Relaxed structures: FePtNi6

In FePtNi6, one Pt atom in 4 was replaced by Ag or Ir. All runs used one cell of 32 atoms, in which the atoms and the lattice relaxed.

Ag substituting for Pt in FePtNi6 (P4/mmm), 1 in 4, spin-polarized, relaxed in PBE:
{"group": "I4/mmm", "cell": {"a": 7.225, "c": 14.364}, "sites": [["Ag", "2a", 0, 0, 0], ["Fe", "4d", 0, 0.5, 0.25], ["Fe", "4e", 0, 0, 0.2486], ["Ni", "8f", 0.25, 0.25, 0.25], ["Ni", "8h", 0.2476, 0.2476, 0.5], ["Ni", "16n", 0, 0.2497, 0.3696], ["Ni", "16n", 0, 0.2533, 0.1313], ["Pt", "2b", 0, 0, 0.5], ["Pt", "4c", 0, 0.5, 0]]}

Ir substituting for Pt in FePtNi6 (P4/mmm), 1 in 4, spin-polarized, relaxed in PBE:
{"group": "I4/mmm", "cell": {"a": 7.206, "c": 14.357}, "sites": [["Fe", "4d", 0, 0.5, 0.25], ["Fe", "4e", 0, 0, 0.2508], ["Ir", "2a", 0, 0, 0], ["Ni", "8f", 0.25, 0.25, 0.25], ["Ni", "8h", 0.248, 0.248, 0], ["Ni", "16n", 0, 0.247, 0.1294], ["Ni", "16n", 0, 0.2509, 0.3696], ["Pt", "2b", 0, 0, 0.5], ["Pt", "4c", 0, 0.5, 0]]}
